Computed properties of IrAgCuGa (F-43m)

This crystal was modelled from IrPdCuGa (F-43m) by replacing Pd by Ag.

Our DFT code relaxed the cell in r2SCAN, with our DFT code's soft PAW datasets, plane waves to 500 eV, Gaussian smearing of 0.1 eV. A copy was also relaxed with the hybrid HSE06 (our DFT code).

Computing times, on virtual CPUs of a shared AMD EPYC server
Method | k-points | One run
r2SCAN (our DFT code) | 10×10×10 | 27 s on 1 CPU
MS0 (VASP) | 10×10×10 | not given
r2SCAN+rVV10+SOC (our DFT code) | 10×10×10 | 39 s on 1 CPU
HSEsol+SOC (our DFT code) | 8×8×8 | 78 s on 12 CPUs
HSE06 (our DFT code) | 8×8×8 | 27 s on 4 CPUs
One run is the wall time to compute the 4-atom cell from scratch, at fixed geometry with those k-points, plus any analysis of its bands, orbitals and charges, which differs between methods.

The plasma energy is the unscreened one, from the bands' slopes on the Fermi surface, which was sampled on a fine grid of its own, and not on the k-mesh. It is not the plasmon's energy, which is shifted by transitions between bands. Among metals that have been measured, Drude fits to optical data mostly come within 10% of such values for simple and noble metals. They are up to about 40% lower for transition metals and their compounds, and lower still for strongly correlated ones. Spin-orbit coupling can matter with Ir: in tests on metals with 5d elements, it lowered the plasma energy by 5% typically and 17% at most. The product ρλ of resistivity and mean free path follows from the Fermi surface alone, which was sampled on a fine grid of its own, and not on the k-mesh. It assumes one mean free path λ for all electrons, and gives neither ρ nor λ by itself. The smaller it is, the less resistivity a thin film's or wire's surfaces add. As a guide to real films it is rough: among metals that have been measured, fits to resistivity against thickness match it for some, and are larger for most, at times tenfold. Spin-orbit coupling can matter with Ir: in tests on W and Pt, it raised ρλ by 10 to 25%. HSE06 tends to make a metal's bands too wide and its moments too large, so a GGA is often nearer to measurement.

Formation energy (eV/atom): r2SCAN gives −0.055, HSE06 gives −0.093
Volume per atom (Å³): r2SCAN gives 14.10, HSE06 gives 14.20
Drude plasma energy (mean over directions), in eV: r2SCAN gives 6.80
Resistivity times mean free path, ρλ (mean over directions), in 10⁻¹⁶ Ω m²: r2SCAN gives 9.32

It has no band gap in r2SCAN. It has none in HSEsol+SOC or HSE06 either.

At 0 K, the machine-learned potential PET-OMAD-S finds almost no stiffness against one strain.

The crystal is cubic (F-43m). Its primitive cell in POSCAR format:
IrAgCuGa
1.0
0 3.0437 3.0437
3.0437 0 3.0437
3.0437 3.0437 0
Cu Ga Ag Ir
1 1 1 1
Direct
0.75 0.75 0.75
0.25 0.25 0.25
0.5 0.5 0.5
0 0 0